SrYV3O7 (Cmm2)

The starting structure is that of SrYAl3O7 (Cmm2), with Al replaced by V.

VASP relaxed the atoms and the lattice in PBE+U, with PBE PAW potentials (O, V_pv, Sr_sv, Y_sv), a 520 eV cutoff, Gaussian smearing of 0.05 eV, U = 3.25 eV on V d and 3×3×4 k-points along the computed cell's own vectors. r2SCAN was run once at that geometry, with no U, from the same starting spins. The spins are collinear and spin–orbit coupling is left out, so no moment has an orbital part. An atom's moment is the part within a sphere round it, so the atoms' moments needn't add up to the cell's. In a test, such moments on V to Ni lay typically 0.2 to 0.4 μB from measured ordered moments. In a test, a search of spin orders like the one below ended with antiparallel spins for three in four known antiferromagnets, and with parallel ones for seven in eight ferromagnets.

Computing times, on virtual CPUs of a shared Intel Xeon server
Method | k-points | Work | Runs | Total CPU time
PBE+U (VASP) | 3×3×4 | 1 cell of 24 atoms, relaxed | 9 | 4.1 h
r2SCAN (VASP) | 3×3×4 | 1 cell of 24 atoms, fixed geometry | 1 | 68 min
A total includes any relaxation, mostly from another method's geometry, and further runs for band edges, spin states, other properties or references, whose cells and meshes can differ.

A machine-learned potential finds that the relaxed structure, once disturbed, distorts and gains about 42 meV per atom or more. The PBE+U formation energy is against the pure elements, each relaxed by the same method but with no U on V. It includes the fitted corrections of Wang et al. (2021) that the Materials Project uses: −0.687 eV for each O and −1.700 eV for each V. In a test on known compounds, such values lay typically 0.05 eV per atom from measured enthalpies, and over 0.18 in one case of ten. It doesn't show whether the crystal is stable against other compounds.

Net spin moment of the 24-atom cell: PBE+U gives 0.00 μB, r2SCAN gives 0.00 μB
Formation energy: PBE+U gives −2.800 eV/atom
Volume: PBE+U gives 15.09 Å³ per atom

In PBE+U the state given has antiparallel spins that cancel, and a gap at the computed k-points. Its spins started with sizes of 3 μB on V. The crystal was first relaxed from a start with parallel spins, and two other patterns of signs were then tried at that geometry. The lower lay 2 meV per atom of V below the first state, so it was relaxed in its turn and is the one given. The first had parallel spins, with a net moment of 12.00 μB for this cell. So small a difference leaves the true order open. The relaxation kept the symmetry of the atoms and their starting spins. Any distortions of under 0.02 Å were then averaged out.

The crystal is orthorhombic (Cmm2). Its 24-atom cell in extended XYZ format, in Å:
24
Lattice="5.6472 -5.8688 0 5.6472 5.8688 0 0 0 5.4621" pbc="T T T"
O 0 0 0.948
O 5.647 0 4.189
O 7.017 -2.619 4.369
O 8.617 1.369 1.205
O 4.278 2.619 4.369
O 2.677 -1.369 1.205
O 2.677 1.369 1.205
O 7.017 2.619 4.369
O 8.617 -1.369 1.205
O 4.278 -2.619 4.369
O 5.647 -1.442 1.704
O 9.399 0 3.764
O 5.647 1.442 1.704
O 1.895 0 3.764
V 5.647 -1.632 5.265
V 9.551 0 0.161
V 5.647 1.632 5.265
V 1.744 0 0.161
V 2.824 2.934 0.079
V 2.824 -2.934 0.079
Sr 5.647 -3.968 2.786
Sr 5.647 3.968 2.786
Y 7.405 0 2.566
Y 3.889 0 2.566

Spin moments in μB, in the same order of atoms:
PBE+U: 0.00 0.00 0.00 0.00 0.00 0.00 0.00 0.00 0.00 0.00 0.00 −0.01 0.00 0.01 1.82 1.82 1.82 −1.86 −1.81 −1.81 0.00 0.00 0.01 −0.01
r2SCAN: 0.00 0.01 0.00 0.01 0.00 0.00 0.00 0.00 0.01 0.00 0.01 0.00 0.01 0.00 1.72 1.71 1.72 −1.78 −1.70 −1.70 0.00 0.00 0.01 −0.01